Relaxed structures: RbI

Films of RbI with (110) faces were cut to different thicknesses. Each has the bulk's composition, and bare surfaces. The in-plane lattice was held at the bulk's, and all atoms relaxed.

The (110) surface of RbI (Pm-3m), 9.2 Å film, relaxed in PBEsol (GPAW):
6
Lattice="6.1547 0 0 0 4.352 0 0 0 19.1547" pbc="T T F"
I 0 2.176 6.486
Rb 3.077 0 6.586
Rb 0 0 9.577
I 3.077 2.176 9.577
Rb 3.077 0 12.569
I 0 2.176 12.668

The (110) surface of RbI (Pm-3m), 12.3 Å film, relaxed in PBEsol (GPAW):
8
Lattice="6.1547 0 0 0 4.352 0 0 0 22.2321" pbc="T T F"
I 0 2.176 6.476
Rb 3.077 0 6.595
Rb 0 0 9.538
I 3.077 2.176 9.588
I 0 2.176 12.644
Rb 3.077 0 12.694
Rb 0 0 15.637
I 3.077 2.176 15.756

The (110) surface of RbI (Pm-3m), 15.4 Å film, relaxed in PBEsol (GPAW):
10
Lattice="6.1547 0 0 0 4.352 0 0 0 25.3094" pbc="T T F"
I 0 2.176 6.474
Rb 3.077 0 6.587
Rb 0 0 9.544
I 3.077 2.176 9.579
Rb 3.077 0 12.655
I 0 2.176 12.655
I 3.077 2.176 15.731
Rb 0 0 15.766
Rb 3.077 0 18.722
I 0 2.176 18.835

The (110) surface of RbI (Pm-3m), 18.5 Å film, relaxed in PBEsol (GPAW):
12
Lattice="6.1547 0 0 0 4.352 0 0 0 28.3868" pbc="T T F"
I 0 2.176 6.47
Rb 3.077 0 6.585
Rb 0 0 9.537
I 3.077 2.176 9.577
I 0 2.176 12.647
Rb 3.077 0 12.662
Rb 0 0 15.725
I 3.077 2.176 15.74
Rb 3.077 0 18.849
I 0 2.176 18.81
Rb 0 0 21.802
I 3.077 2.176 21.917
